Relaxed structures: ScIn2Al3N6

In ScIn2Al3N6, every Al atom was replaced by B or Ga. Each began in the structure of ScIn2Al3N6, and the atoms and the lattice relaxed within its symmetry.

ScIn2Ga3N6 (P31m), held on the lattice of ScIn2Al3N6, relaxed in PBEsol (VASP):
{"group": "P31m", "cell": {"a": 5.685, "c": 5.435}, "sites": [["Ga", "3c", 0, 0.6688, 0.9957], ["In", "2b", "1/3", "2/3", 0.4952], ["N", "1a", 0, 0, 0.1092], ["N", "2b", "1/3", "2/3", 0.1007], ["N", "3c", 0, 0.6754, 0.6449], ["Sc", "1a", 0, 0, 0.4972]]}
